Relaxed structures: Na2S

In Na2S, every S atom was replaced by O or Se. Each began in the structure of Na2S, and the atoms and the lattice relaxed within its symmetry.

Na2S (Fm-3m), relaxed in PBE+D3 (VASP):
{"group": "Fm-3m", "cell": {"a": 6.454}, "sites": [["Na", "8c", 0.25, 0.25, 0.25], ["S", "4a", 0, 0, 0]]}

Na2O (Fm-3m), relaxed in PBEsol (Quantum ESPRESSO):
{"group": "Fm-3m", "cell": {"a": 5.54}, "sites": [["Na", "8c", 0.25, 0.25, 0.25], ["O", "4a", 0, 0, 0]]}

Na2O (Fm-3m), relaxed in PBE+D3 (VASP):
{"group": "Fm-3m", "cell": {"a": 5.52}, "sites": [["Na", "8c", 0.25, 0.25, 0.25], ["O", "4a", 0, 0, 0]]}

Na2O (Fm-3m), relaxed in PBE (CP2K):
{"group": "Fm-3m", "cell": {"a": 5.619}, "sites": [["Na", "8c", 0.25, 0.25, 0.25], ["O", "4a", 0, 0, 0]]}

Na2Se (Fm-3m), relaxed in PBE+D3 (VASP):
{"group": "Fm-3m", "cell": {"a": 6.738}, "sites": [["Na", "8c", 0.25, 0.25, 0.25], ["Se", "4a", 0, 0, 0]]}

Na2Se (Fm-3m), relaxed in PBE (CP2K):
{"group": "Fm-3m", "cell": {"a": 6.892}, "sites": [["Na", "8c", 0.25, 0.25, 0.25], ["Se", "4a", 0, 0, 0]]}

Na2Se (Fm-3m), held on the lattice of Na2S, relaxed in PBEsol (Quantum ESPRESSO):
{"group": "Fm-3m", "cell": {"a": 6.509}, "sites": [["Na", "8c", 0.25, 0.25, 0.25], ["Se", "4a", 0, 0, 0]]}

Na2Se (Fm-3m), held on the lattice of Na2S, relaxed in PBE+D3 (VASP):
{"group": "Fm-3m", "cell": {"a": 6.454}, "sites": [["Na", "8c", 0.25, 0.25, 0.25], ["Se", "4a", 0, 0, 0]]}

Na2Se (Fm-3m), held on the lattice of Na2S, relaxed in PBE (CP2K):
{"group": "Fm-3m", "cell": {"a": 6.601}, "sites": [["Na", "8c", 0.25, 0.25, 0.25], ["Se", "4a", 0, 0, 0]]}
